Relaxed structures: WCr

The outermost plane of Cr on both faces of a (001) film of WCr was replaced by Ti, V or Mn. The film has 12 atoms in its cell. They relaxed, at the in-plane lattice that an earlier step gave it.

A (001) film of WCr, about 13 Å thick ({110} on the underlying cubic axes), relaxed in PBEsol:
12
Lattice="4.2346 0 0 0 3.0064 0 0 0 23.6644" pbc="T T F"
Cr 3.176 0 6.637
W 1.059 1.503 6.566
W 3.176 1.503 8.605
Cr 1.059 0 8.656
Cr 1.059 1.503 10.746
W 3.176 0 10.802
W 1.059 0 12.862
Cr 3.176 1.503 12.919
Cr 3.176 0 15.009
W 1.059 1.503 15.059
Cr 1.059 0 17.027
W 3.176 1.503 17.099

A (001) film of WCr, about 13 Å thick ({110} on the underlying cubic axes), with Ti for the outermost Cr, relaxed in PBEsol:
12
Lattice="4.2346 0 0 0 3.0064 0 0 0 23.5326" pbc="T T F"
Ti 3.176 0 6.344
W 1.059 1.503 6.489
Cr 1.059 0 8.583
W 3.176 1.503 8.567
W 3.176 0 10.738
Cr 1.059 1.503 10.69
W 1.059 0 12.794
Cr 3.176 1.503 12.843
Cr 3.176 0 14.949
W 1.059 1.503 14.966
W 3.176 1.503 17.044
Ti 1.059 0 17.189

A (001) film of WCr, about 13 Å thick ({110} on the underlying cubic axes), with V for the outermost Cr, relaxed in PBEsol:
12
Lattice="4.2346 0 0 0 3.0064 0 0 0 23.5326" pbc="T T F"
V 3.176 0 6.469
W 1.059 1.503 6.492
Cr 1.059 0 8.586
W 3.176 1.503 8.552
W 3.176 0 10.737
Cr 1.059 1.503 10.685
W 1.059 0 12.795
Cr 3.176 1.503 12.848
Cr 3.176 0 14.947
W 1.059 1.503 14.981
W 3.176 1.503 17.041
V 1.059 0 17.064

A (001) film of WCr, about 13 Å thick ({110} on the underlying cubic axes), with Mn for the outermost Cr, spin-polarized, relaxed in PBEsol:
12
Lattice="4.2346 0 0 0 3.0064 0 0 0 23.5326" pbc="T T F"
W 1.059 1.503 6.49
Mn 3.176 0 6.616
W 3.176 1.503 8.539
Cr 1.059 0 8.569
W 3.176 0 10.737
Cr 1.059 1.503 10.684
W 1.059 0 12.796
Cr 3.176 1.503 12.849
Cr 3.176 0 14.964
W 1.059 1.503 14.994
Mn 1.059 0 16.917
W 3.176 1.503 17.043
